Relaxed structures: CoPS

Films of CoPS were cut with (010), (100) or (110) faces. Each has the bulk's composition, and bare surfaces. Indices refer to the conventional cell of the ordered crystal (Pmn21). The in-plane lattice was held at the bulk's, and all atoms relaxed.

The (100) surface of CoPS (Pmn21), 13.4 Å film, relaxed in r2SCAN:
24
Lattice="4.4395 0 0 0 5.3898 0 0 0 24.7376" pbc="T T F"
S 2.565 2.028 6.323
P 4.135 3.432 6.618
Co 3.306 5.386 6.734
Co 1.073 2.689 8.145
P 0.214 0.683 8.214
S 1.929 4.741 8.18
S 2.481 2.05 9.833
P 4.223 3.332 9.842
Co 3.353 5.383 9.859
P 0.216 0.649 11.534
Co 1.088 2.685 11.523
S 1.957 4.74 11.531
S 2.482 2.045 13.206
P 4.223 3.343 13.203
Co 3.351 5.38 13.215
P 0.217 0.637 14.896
Co 1.087 2.688 14.879
S 1.959 4.745 14.905
P 4.226 3.378 16.523
S 2.51 2.046 16.558
Co 3.367 5.384 16.593
Co 1.134 2.691 18.003
P 0.304 0.737 18.12
S 1.874 4.723 18.414

The (100) surface of CoPS (Pmn21), 13.4 Å film, relaxed in PBEsol:
24
Lattice="4.3722 0 0 0 5.3369 0 0 0 24.7376" pbc="T T F"
S 2.499 2.003 6.377
P 4.077 3.413 6.679
Co 3.25 0.013 6.756
P 0.204 0.689 8.235
Co 1.075 2.663 8.178
S 1.923 4.677 8.208
S 2.425 2.013 9.849
P 4.171 3.308 9.86
Co 3.288 5.326 9.87
P 0.199 0.652 11.539
Co 1.085 2.657 11.529
S 1.948 4.677 11.537
S 2.424 2.008 13.201
P 4.174 3.32 13.199
Co 3.287 5.325 13.209
P 0.201 0.64 14.878
Co 1.085 2.657 14.867
S 1.948 4.681 14.888
S 2.449 2.009 16.529
P 4.168 3.357 16.502
Co 3.297 5.332 16.56
Co 1.122 2.681 17.981
P 0.295 0.744 18.059
S 1.873 4.672 18.361

The (100) surface of CoPS (Pmn21), 13.4 Å film, relaxed in r2SCAN+rVV10:
24
Lattice="4.4283 0 0 0 5.3779 0 0 0 24.7376" pbc="T T F"
S 2.55 2.025 6.339
P 4.127 3.427 6.627
Co 3.296 5.375 6.742
P 0.214 0.682 8.224
Co 1.074 2.682 8.154
S 1.927 4.73 8.193
S 2.473 2.043 9.84
P 4.213 3.325 9.848
Co 3.342 5.371 9.865
P 0.215 0.648 11.537
Co 1.088 2.679 11.524
S 1.954 4.727 11.534
S 2.474 2.038 13.204
P 4.213 3.337 13.201
Co 3.341 5.368 13.213
P 0.216 0.636 14.889
Co 1.086 2.682 14.873
S 1.956 4.732 14.898
S 2.501 2.041 16.545
P 4.215 3.371 16.513
Co 3.354 5.371 16.584
Co 1.133 2.687 17.996
P 0.301 0.738 18.111
S 1.878 4.714 18.399

The (110) surface of CoPS (Pmn21), 13.3 Å film, relaxed in r2SCAN:
30
Lattice="5.3898 0 0 0 5.5758 0 0 0 24.7365" pbc="T T F"
S 4.732 0.681 6.572
P 3.411 3.364 6.589
Co 2.741 1.409 7.193
Co 5.32 4.205 7.15
S 2.034 4.869 7.343
P 0.653 2.107 7.538
P 3.374 1.56 9.2
S 4.749 4.348 9.186
Co 0.006 2.258 9.709
Co 2.696 5.1 9.672
P 0.661 0.208 10.214
S 2.053 2.975 10.198
P 3.342 5.119 11.809
S 4.747 2.364 11.879
Co 5.381 0.226 12.354
Co 2.686 3.077 12.383
S 2.052 0.939 12.857
P 0.647 3.759 12.927
S 4.748 0.328 14.538
P 3.356 3.095 14.522
Co 2.701 1.045 15.027
Co 0.001 3.778 15.064
P 0.679 1.743 15.537
S 2.054 4.531 15.551
P 3.348 1.196 17.199
S 4.729 4.01 17.393
Co 0.046 1.894 17.544
Co 2.625 4.674 17.586
P 0.716 5.515 18.147
S 2.037 2.622 18.165

The (110) surface of CoPS (Pmn21), 13.3 Å film, relaxed in PBEsol:
30
Lattice="5.3369 0 0 0 5.5102 0 0 0 24.7365" pbc="T T F"
S 4.666 0.571 6.639
P 3.388 3.194 6.682
Co 5.269 4.067 7.204
Co 2.7 1.261 7.295
S 1.978 4.717 7.326
P 0.649 2.004 7.597
S 4.686 4.282 9.215
P 3.37 1.543 9.256
Co 2.678 5.048 9.676
Co 0.016 2.246 9.759
P 0.671 0.215 10.243
S 2.022 2.97 10.228
P 3.328 5.052 11.794
S 4.695 2.321 11.887
Co 5.333 0.228 12.364
Co 2.665 3.036 12.373
S 2.027 0.943 12.85
P 0.659 3.723 12.943
S 4.69 0.295 14.509
P 3.34 3.05 14.494
Co 2.684 1.019 14.978
Co 0.009 3.726 15.061
P 0.702 1.721 15.481
S 2.018 4.492 15.522
P 3.317 1.261 17.139
Co 0.032 2.003 17.442
S 4.646 4.057 17.411
Co 2.6 4.708 17.533
P 0.719 0.07 18.055
S 1.998 2.694 18.097

The (110) surface of CoPS (Pmn21), 13.3 Å film, relaxed in r2SCAN+rVV10:
30
Lattice="5.3779 0 0 0 5.5602 0 0 0 24.7365" pbc="T T F"
S 4.721 0.67 6.584
P 3.404 3.345 6.601
Co 2.734 1.394 7.206
Co 5.309 4.186 7.162
S 2.028 4.847 7.358
P 0.653 2.094 7.55
P 3.368 1.554 9.209
S 4.736 4.333 9.194
Co 0.006 2.251 9.718
Co 2.691 5.083 9.677
P 0.661 0.206 10.22
S 2.047 2.967 10.205
P 3.337 5.104 11.81
S 4.735 2.355 11.88
Co 5.369 0.227 12.355
Co 2.68 3.067 12.382
S 2.046 0.938 12.856
P 0.648 3.75 12.927
S 4.736 0.327 14.532
P 3.35 3.088 14.517
Co 2.695 1.042 15.018
Co 0.002 3.771 15.06
P 0.679 1.74 15.527
S 2.047 4.521 15.543
P 3.342 1.2 17.187
S 4.717 4.007 17.379
Co 0.045 1.9 17.53
Co 2.621 4.668 17.575
P 0.715 5.509 18.136
S 2.032 2.624 18.153
